Magnetic moments of Er2Ni2AlGe4 (Cmce)

The starting structure is that of Gd2Al3Ge4 (Cmce), with Gd replaced by Er, and the Al on one of its sites replaced by Ni.

Method
VASP relaxed the atoms and the lattice in PBE, with PBE PAW potentials (Al, Ni_pv, Ge_d, Er_3), a 520 eV cutoff, Gaussian smearing of 0.1 eV and 5×5×4 k-points along the computed cell's own vectors. The spins are collinear and spin–orbit coupling is left out, so no moment has an orbital part. An atom's moment is the part within a sphere round it, so the atoms' moments needn't add up to the cell's.

Computing times, on virtual CPUs of a shared server
Method | k-points | Work | Runs | Total CPU time
PBE (VASP) | 5×5×4 | 1 cell of 18 atoms, relaxed | 4 | 5.4 h
A total includes any relaxation, mostly from another method's geometry, and further runs for band edges, spin states, other properties or references, whose cells and meshes can differ.

The 4f electrons of Er are frozen in the core, as in Er³⁺, so no computed moment includes theirs. By Hund's rules the free ion has 9 μB, from spin and orbit together, and a crystal's field can lower that. The PBE formation energy is against the pure elements, each relaxed by the same method, and has no fitted corrections. In a test on known compounds, such values lay typically 0.05 eV per atom from measured enthalpies, and over 0.18 in one case of ten. It doesn't show whether the crystal is stable against other compounds.

Structure
The crystal is orthorhombic, Cmce (No. 64), with a = 5.613 Å, b = 14.780 Å, c = 7.401 Å. These and the sites are of the conventional cell, and the computed one has 18 atoms.

Element | Site | Position | Spin moment in PBE, without the 4f electrons of Er (μB)
Al | 4a | 0, 0, 0 | 0.00
Ni | 8e | 1/4, 0.2228, 1/4 | 0.00
Ge | 8e | 1/4, 0.0619, 1/4 | 0.00
Ge | 8f | 0, 0.3080, 0.4667 | 0.00
Er | 8f | 0, 0.3878, 0.0946 | 0.00

Results
Property | Method and value
Net spin moment of the 18-atom cell, without the 4f electrons of Er | PBE gives 0.00 μB
Formation energy | PBE gives −0.536 eV/atom
Volume | PBE gives 17.05 Å³ per atom

In PBE the state given has no atom with a moment of 0.1 μB or more, and no gap or one of under 0.1 eV. Its spins started with sizes of 1.5 μB on Ni. The crystal was first relaxed from a start with parallel spins, and two other patterns of signs were then tried at that geometry. Both ended with much the same moments as the first. An order that wasn't tried may lie lower. The relaxation kept the symmetry of the atoms and their starting spins. Any distortions of under 0.02 Å were then averaged out.